RuNiB2 (P21/m)

RuNiB2 was built from FeNiB2 (P21/m; itself made from FeB by substitution) by replacing Fe by Ru.

Method
r2SCAN: meta-GGA DFT (VASP), gave the structure
PBEsol: plane-wave DFT (VASP), relaxed for itself
SevenNet-l3i5: machine-learned potential, relaxed for itself

Computing times, on virtual CPUs of a shared Intel Xeon server
Method | k-points | One run
r2SCAN (VASP) | 9×12×7 | not given
r2SCAN (GPAW) | 9×12×7 | 8.2 min on 8 CPUs
PBEsol (VASP) | 9×12×7 | not given
LAK (VASP) | 9×12×7 | not given
SevenNet-l3i5 | n/a | 1.1 s on 1 CPU
One run is the wall time to compute the 8-atom cell from scratch, at fixed geometry with those k-points, plus any analysis of its bands, orbitals and charges, which differs between methods.

The properties listed below are for a state with no moment on Ni. The density of states is a broadened average over interpolated bands, and can be 20% or more from the value at the Fermi level itself.

Structure
data_RuNiB2
_symmetry_space_group_name_H-M 'P21/m'
_symmetry_Int_Tables_number 11
_cell_length_a 4.019
_cell_length_b 2.982
_cell_length_c 5.902
_cell_angle_alpha 90
_cell_angle_beta 90
_cell_angle_gamma 90
loop_
_atom_site_label
_atom_site_fract_x
_atom_site_fract_y
_atom_site_fract_z
B1 0.1222 0.25 0.9685
B2 0.3806 0.25 0.4644
Ru1 0.8809 0.25 0.3136
Ni1 0.3774 0.75 0.1515

Stability
At 0 K, SevenNet-l3i5 finds no imaginary vibration in a supercell of 32 atoms.

Properties
Property | Method and value
Formation energy (eV/atom) | r2SCAN gives −0.298, PBEsol gives −0.338, SevenNet-l3i5 gives −0.244
Volume per atom (Å³) | r2SCAN gives 8.84, PBEsol gives 8.74, SevenNet-l3i5 gives 9.16
Bulk modulus (GPa) | SevenNet-l3i5 gives 238
Density of states at E_F (states/eV per atom) | r2SCAN gives 0.34, PBEsol gives 0.36

It has no band gap in r2SCAN, and the states at the Fermi level are mainly Ru d and Ni d.